Crystal record: SrLiZnAs2 (I-4m2)

This crystal was modelled from SrPdZnAs2 (I-4m2) by replacing Pd by Li.

r2SCAN: meta-GGA DFT (VASP), gave the structure
PBEsol: plane-wave DFT (GPAW), relaxed for itself
PET-MAD-S 1.6: machine-learned potential, relaxed for itself

Computing times, on virtual CPUs of a shared Intel Xeon server
Method | k-points | One run
r2SCAN (VASP) | 9×9×9 | not given
r2SCAN (GPAW) | 9×9×9 | 3.3 min on 4 CPUs
PBEsol (GPAW) | 9×9×9 | 2.2 min on 2 CPUs
MS-B86bl (VASP) | 9×9×9 | not given
PET-MAD-S 1.6 | n/a | under 1 s on 1 CPU
One run is the wall time to compute the 5-atom cell from scratch, at fixed geometry with those k-points, plus any analysis of its bands, orbitals and charges, which differs between methods.

A machine-learned potential finds that this structure, once disturbed, distorts and gains at least 13 meV per atom. The density of states is a broadened average over interpolated bands, and can be 20% or more from the value at the Fermi level itself.

The crystal is tetragonal (I-4m2). Its primitive cell in fractional coordinates:
a, b, c = 4.192, 4.192, 6.607 Å; α, β, γ = 108.5°, 71.5°, 90°
Zn 0.75 0.75 0.5
As 0.3733 0.6267 0.2533
As 0.6267 0.3733 0.7467
Sr 0 0 0
Li 0.25 0.25 0.5

Formation energy (eV/atom): r2SCAN gives −0.859, PBEsol gives −0.720, PET-MAD-S 1.6 gives −0.858
Volume per atom (Å³): r2SCAN gives 20.75, PBEsol gives 20.22, PET-MAD-S 1.6 gives 20.72
Bulk modulus (GPa): PET-MAD-S 1.6 gives 52
Density of states at E_F (states/eV per atom): r2SCAN gives 0.40, PBEsol gives 0.38

It has no band gap in r2SCAN, and the states at the Fermi level are mainly As p.

At 0 K, PET-MAD-S 1.6 finds it unstable, with imaginary vibration in a supercell of 40 atoms (down to 110i cm⁻¹).